Relaxed structures: TaNb3Mo3Al

In TaNb3Mo3Al, every Ta atom was replaced by V, Zr or Hf. Each began in the structure of TaNb3Mo3Al, and the atoms and the lattice relaxed within its symmetry.

VNb3Mo3Al (R3), relaxed in PBEsol (VASP):
{"group": "R3", "cell": {"a": 7.1, "c": 8.697}, "sites": [["Al", "3a", 0, 0, 0.5036], ["Mo", "9b", 0.0023, 0.2518, 0.751], ["Nb", "9b", 0.0837, 0.6685, 0.9151], ["V", "3a", 0, 0, 0.998]]}

ZrNb3Mo3Al (R3), relaxed in PBEsol (VASP):
{"group": "R3", "cell": {"a": 7.249, "c": 8.873}, "sites": [["Al", "3a", 0, 0, 0.4961], ["Mo", "9b", 0.0005, 0.2518, 0.2506], ["Nb", "9b", 0.085, 0.6699, 0.4162], ["Zr", "3a", 0, 0, 0.0036]]}

HfNb3Mo3Al (R3), relaxed in PBEsol (VASP):
{"group": "R3", "cell": {"a": 7.237, "c": 8.86}, "sites": [["Al", "3a", 0, 0, 0.4963], ["Hf", "3a", 0, 0, 0.0036], ["Mo", "9b", 0.0822, 0.4152, 0.9169], ["Nb", "9b", 0.0848, 0.6697, 0.4165]]}
